Relaxed structures: Hf2Ti6C5

In Hf2Ti6C5, one Hf atom in 4 (4-fold site) was replaced by V, Mo or Ta. All runs used one cell of 26 atoms, in which the atoms and the lattice relaxed.

Hf2Ti6C5 (Cm), relaxed in HSE06:
{"group": "Cm", "cell": {"a": 10.751, "b": 6.178, "c": 6.15, "beta": 124.64}, "sites": [["C", "2a", 0.0047, 0, 0.5032], ["C", "2a", 0.0068, 0, 0.0102], ["C", "2a", 0.4926, 0, 0.4985], ["C", "4b", 0.2503, 0.2408, 0.9989], ["Hf", "2a", 0.2504, 0.5, 0.7508], ["Hf", "2a", 0.2511, 0.5, 0.2491], ["Ti", "2a", 0.2434, 0, 0.7547], ["Ti", "2a", 0.2498, 0, 0.2348], ["Ti", "4b", 0.0115, 0.2393, 0.7527], ["Ti", "4b", 0.4889, 0.2578, 0.2478]]}

V substituting for Hf (4-fold site) in Hf2Ti6C5 (Cm), 1 in 4, relaxed in r2SCAN:
26
Lattice="0 -6.1815 0 5.3103 -3.0908 0.0016 -1.6942 3.0908 10.0857" pbc="T T T"
Ti 1.81 -6.181 1.139
Ti 4.328 -7.782 1.234
Ti 4.328 -4.581 1.234
Hf 1.767 -3.091 1.235
C 3.487 -6.182 2.495
C 3.595 -3.091 2.532
Ti 2.787 -4.576 3.797
Hf 0.029 -3.091 3.804
Ti 2.787 -1.605 3.797
Ti -0.031 0 3.818
C 1.865 -3.091 5.113
C -0.829 -1.508 5.059
C -0.829 1.508 5.059
Ti 3.686 -3.091 6.247
Hf 3.563 -6.181 6.349
Ti 0.865 -4.584 6.326
Ti 0.865 -1.597 6.326
C 0.085 -3.091 7.587
C 0.103 0 7.594
Ti 1.769 -3.091 8.827
Ti -0.738 -1.593 8.816
Ti -0.738 1.593 8.816
V 1.736 0 8.961
C 0.979 -4.624 10.033
C 0.979 -1.557 10.033
C 3.562 0 10.033

V substituting for Hf (4-fold site) in Hf2Ti6C5 (Cm), 1 in 4, relaxed in PBEsol:
26
Lattice="0 -6.1343 0 5.2677 -3.0671 0.0025 -1.6789 3.0671 10.0094" pbc="T T T"
Ti 1.79 -6.134 1.131
Ti 4.293 -7.72 1.225
Ti 4.293 -4.548 1.225
Hf 1.741 -3.067 1.23
C 3.459 -6.134 2.474
C 3.565 -3.067 2.514
Ti 2.765 -4.543 3.77
Hf 0.032 -3.067 3.771
Ti 2.765 -1.591 3.77
Ti -0.021 0 3.786
C -0.819 -1.496 5.021
C -0.819 1.496 5.021
C 1.854 -3.067 5.077
Ti 3.659 -3.067 6.206
Hf 3.526 -6.134 6.305
Ti 0.862 -4.55 6.279
Ti 0.862 -1.585 6.279
C 0.087 -3.067 7.53
C 0.105 0 7.537
Ti -0.733 -1.58 8.749
Ti -0.733 1.58 8.749
Ti 1.767 -3.067 8.757
V 1.724 0 8.892
C 0.971 -4.589 9.957
C 0.971 -1.545 9.957
C 3.535 0 9.957

V substituting for Hf (4-fold site) in Hf2Ti6C5 (Cm), 1 in 4, relaxed in HSE06:
26
Lattice="0 -6.151 0 5.2934 -3.0755 0.0026 -1.6868 3.0755 10.0363" pbc="T T T"
Ti 1.806 -6.151 1.127
Ti 4.308 -7.746 1.227
Ti 4.308 -4.556 1.227
Hf 1.764 -3.076 1.225
C 3.471 -6.151 2.479
C 3.588 -3.076 2.525
Ti 2.785 -4.551 3.782
Hf 0.03 -3.076 3.785
Ti 2.785 -1.6 3.782
Ti -0.033 0 3.804
C -0.827 -1.492 5.034
C -0.827 1.492 5.034
C 1.864 -3.076 5.093
Ti 3.68 -3.076 6.219
Hf 3.552 -6.151 6.322
Ti 0.855 -4.56 6.293
Ti 0.855 -1.591 6.293
C 0.092 -3.076 7.553
C 0.104 0 7.56
Ti 1.76 -3.076 8.784
Ti -0.727 -1.585 8.773
Ti -0.727 1.585 8.773
V 1.729 0 8.921
C 0.981 -4.595 9.979
C 0.981 -1.556 9.979
C 3.549 0 9.984

Mo substituting for Hf (4-fold site) in Hf2Ti6C5 (Cm), 1 in 4, relaxed in r2SCAN:
26
Lattice="0 -6.1827 0 5.3402 -3.0914 0.0208 -1.6672 3.0914 10.0759" pbc="T T T"
Ti 1.838 -6.183 1.154
Hf 1.8 -3.091 1.244
Ti 4.362 -7.774 1.252
Ti 4.362 -4.591 1.252
C 3.521 -6.183 2.513
C 3.622 -3.091 2.542
Ti 2.817 -4.579 3.813
Hf 0.039 -3.091 3.798
Ti 2.817 -1.604 3.813
Ti -0.028 0 3.81
C 1.88 -3.091 5.113
C -0.825 -1.508 5.052
C -0.825 1.508 5.052
Ti 0.875 -4.592 6.314
Ti 3.714 -3.091 6.257
Ti 0.875 -1.591 6.314
Hf 3.603 -6.183 6.374
C 0.115 -3.091 7.583
C 0.053 0 7.577
Ti 1.817 -3.091 8.814
Ti -0.698 -1.596 8.823
Ti -0.698 1.596 8.823
Mo 1.827 0 8.895
C 1.025 -4.599 10.046
C 1.025 -1.583 10.046
C 3.664 0 10.09

Mo substituting for Hf (4-fold site) in Hf2Ti6C5 (Cm), 1 in 4, relaxed in PBEsol:
26
Lattice="0 -6.1369 0 5.2956 -3.0685 0.0176 -1.659 3.0685 10.0053" pbc="T T T"
Ti 1.816 -6.137 1.146
Ti 4.324 -7.716 1.242
Ti 4.324 -4.558 1.242
Hf 1.769 -3.068 1.238
C 3.489 -6.137 2.491
C 3.589 -3.068 2.523
Ti 2.79 -4.546 3.784
Hf 0.04 -3.068 3.768
Ti 2.79 -1.591 3.784
Ti -0.02 0 3.78
C -0.817 -1.495 5.016
C -0.817 1.495 5.016
C 1.867 -3.068 5.077
Ti 3.681 -3.068 6.214
Hf 3.563 -6.137 6.325
Ti 0.87 -4.558 6.27
Ti 0.87 -1.579 6.27
C 0.111 -3.068 7.529
C 0.059 0 7.521
Ti 1.806 -3.068 8.749
Ti -0.702 -1.584 8.757
Mo 1.801 0 8.837
Ti -0.702 1.584 8.757
C 1.007 -4.568 9.974
C 1.007 -1.569 9.974
C 3.625 0 10.011

Mo substituting for Hf (4-fold site) in Hf2Ti6C5 (Cm), 1 in 4, relaxed in HSE06:
26
Lattice="0 -6.1542 0 5.3235 -3.0771 0.0233 -1.6571 3.0771 10.0247" pbc="T T T"
Ti 1.834 -6.154 1.143
Ti 4.342 -7.741 1.245
Ti 4.342 -4.568 1.245
Hf 1.8 -3.077 1.236
C 3.507 -6.154 2.496
C 3.617 -3.077 2.534
Ti 2.818 -4.555 3.799
Hf 0.041 -3.077 3.777
Ti 2.818 -1.599 3.799
Ti -0.029 0 3.793
C -0.82 -1.492 5.027
C -0.82 1.492 5.027
C 1.881 -3.077 5.093
Ti 3.709 -3.077 6.228
Hf 3.594 -6.154 6.344
Ti 0.866 -4.569 6.28
Ti 0.866 -1.585 6.28
C 0.121 -3.077 7.55
C 0.051 0 7.54
Ti 1.81 -3.077 8.77
Ti -0.684 -1.59 8.781
Ti -0.684 1.59 8.781
Mo 1.823 0 8.854
C 1.028 -4.567 9.993
C 1.028 -1.587 9.993
C 3.659 0 10.042

Ta substituting for Hf (4-fold site) in Hf2Ti6C5 (Cm), 1 in 4, relaxed in r2SCAN:
26
Lattice="0 -6.1941 0 5.3571 -3.097 0.0161 -1.6815 3.097 10.1246" pbc="T T T"
C 5.355 -3.097 0.024
Ti 1.843 -6.194 1.17
Ti 4.373 -7.789 1.267
Ti 4.373 -4.599 1.267
Hf 1.802 -3.097 1.263
C 3.529 -6.194 2.529
C 3.633 -3.097 2.556
Ti 2.824 -4.585 3.821
Hf 0.04 -3.097 3.814
Ti 2.824 -1.609 3.821
Ti -0.035 0 3.827
C 1.882 -3.097 5.132
C -0.829 -1.505 5.067
C -0.829 1.505 5.067
Ti 0.869 -4.598 6.338
Ti 3.713 -3.097 6.27
Ti 0.869 -1.596 6.338
Hf 3.634 -6.194 6.365
C 0.112 -3.097 7.611
C 0.047 0 7.609
Ti 1.798 -3.097 8.875
Ti -0.71 -1.607 8.861
Ta 1.84 0 8.921
Ti -0.71 1.607 8.861
C 1.009 -4.614 10.105
C 1.009 -1.58 10.105

Ta substituting for Hf (4-fold site) in Hf2Ti6C5 (Cm), 1 in 4, relaxed in PBEsol:
26
Lattice="0 -6.1478 0 5.3155 -3.0739 0.0177 -1.6652 3.0739 10.0489" pbc="T T T"
C 0 0 0.008
Ti 1.826 -6.148 1.166
Ti 4.34 -7.73 1.259
Ti 4.34 -4.566 1.259
Hf 1.778 -3.074 1.257
C 3.502 -6.148 2.51
C 3.604 -3.074 2.538
Ti 2.802 -4.552 3.796
Hf 0.042 -3.074 3.782
Ti 2.802 -1.596 3.796
Ti -0.026 0 3.794
C -0.819 -1.493 5.029
C -0.819 1.493 5.029
C 1.87 -3.074 5.094
Ti 3.683 -3.074 6.23
Hf 3.599 -6.148 6.319
Ti 0.866 -4.565 6.291
Ti 0.866 -1.583 6.291
C 0.049 0 7.549
C 0.113 -3.074 7.554
Ti 1.797 -3.074 8.805
Ti -0.703 -1.594 8.796
Ti -0.703 1.594 8.796
Ta 1.83 0 8.853
C 1.004 -4.578 10.031
C 1.004 -1.57 10.031

Ta substituting for Hf (4-fold site) in Hf2Ti6C5 (Cm), 1 in 4, relaxed in HSE06:
26
Lattice="0 -6.1649 0 5.3426 -3.0824 0.0168 -1.6754 3.0824 10.0793" pbc="T T T"
C 0.001 0 0.012
Ti 1.838 -6.165 1.162
Ti 4.354 -7.754 1.259
Ti 4.354 -4.575 1.259
Hf 1.799 -3.082 1.254
C 3.515 -6.165 2.516
C 3.628 -3.082 2.548
Ti 2.823 -4.562 3.806
Hf 0.042 -3.082 3.796
Ti 2.823 -1.603 3.806
Ti -0.037 0 3.813
C -0.827 -1.489 5.043
C -0.827 1.489 5.043
C 1.882 -3.082 5.114
Ti 3.707 -3.082 6.241
Hf 3.628 -6.165 6.336
Ti 0.859 -4.576 6.309
Ti 0.859 -1.589 6.309
C 0.118 -3.082 7.581
C 0.042 0 7.573
Ti 1.789 -3.082 8.84
Ti -0.701 -1.601 8.822
Ti -0.701 1.601 8.822
Ta 1.837 0 8.881
C 1.008 -4.582 10.059
C 1.008 -1.583 10.059
